Crystal record: CaLaPt2Ni6B2 (P6/mmm)

The starting structure is a calculated one from the Open Quantum Materials Database.

Method
We optimised the atoms and lattice with plane-wave r2SCAN in VASP, keeping the symmetry. We then ran TPSS (VASP) on the result. For comparison we relaxed it with the machine-learned potential PET-OMat-S and WC (GPAW).

Computing times, on virtual CPUs of a shared Intel Xeon server
Method | k-points | One run
r2SCAN (VASP) | 7×7×4 | not given
WC (GPAW) | 7×7×4 | 4.4 min on 8 CPUs
TPSS (VASP) | 7×7×4 | not given
MN15-L (VASP) | 7×7×4 | not given
PET-OMat-S | n/a | under 1 s on 1 CPU
PBEsol+DMFT (w2dynamics) | 8×8×6 | not given
One run is the wall time to compute the 12-atom cell from scratch, at fixed geometry with those k-points, plus any analysis of its bands, orbitals and charges, which differs between methods. DMFT's k-points and times are for primitive cells, which can have fewer atoms, and one run covers its bands and all the iterations of its loop.

The properties listed below are for a state with no moment on Ni. Optical values are for the mean permittivity over polarisations, from direct transitions, broadened by 0.1 eV or more, and lack excitons, local fields and phonons. They have a k-mesh of their own (10×10×6), which can leave them a few per cent off. Free electrons have Gaussian fillings of 0.2 eV here, and an assumed damping of 0.1 eV. In tests on known metals, the reflectance of orange or red light was typically 5 points off, but up to 30 in coloured ones such as copper and gold. In tests on known crystals, the index and extinction at 193 nm were typically 0.1 off, and at times 0.6. The density of states is a broadened average over interpolated bands, and can be 20% or more from the value at the Fermi level itself.

Structure
{"space_group": "P6/mmm (No. 191)", "abc_angstrom": [5.156, 5.156, 7.031], "angles": [90, 90, 120], "sites": [["B", "2c", 0.3333, 0.6667, 0], ["Ca", "1a", 0, 0, 0], ["Ni", "6i", 0, 0.5, 0.1906], ["La", "1b", 0, 0, 0.5], ["Pt", "2d", 0.3333, 0.6667, 0.5]]}

Properties
Property | Method and value
Formation energy (eV/atom) | r2SCAN gives −0.551, PET-OMat-S gives −0.526, WC gives −0.544
Volume per atom (Å³) | r2SCAN gives 13.49, PET-OMat-S gives 13.70, WC gives 13.33
Reflectance at 589 nm (%) | r2SCAN gives 54.7, TPSS gives 57.0
Refractive index at 589 nm | r2SCAN gives 3.31, TPSS gives 3.42
Extinction coefficient at 193 nm | r2SCAN gives 1.81, TPSS gives 1.76
Bulk modulus (GPa) | PET-OMat-S gives 149
Density of states within 0.4 eV of E_F (states/eV per atom) | r2SCAN gives 0.42, TPSS gives 0.46, WC gives 0.46

It has no band gap in r2SCAN, and the states at the Fermi level are mainly Ni d. Dynamical mean-field theory (PBEsol+DMFT in w2dynamics; U = 8.5 eV and J = 0.93 eV on Ni d; no 4f states) describes the paramagnet at 600 K. Such results depend on U and J. The paramagnet is a Fermi liquid. It has a mass enhancement of 1.2 and no large unscreened d moment.

Stability
At 0 K, PET-OMat-S finds no imaginary vibration in a supercell of 48 atoms.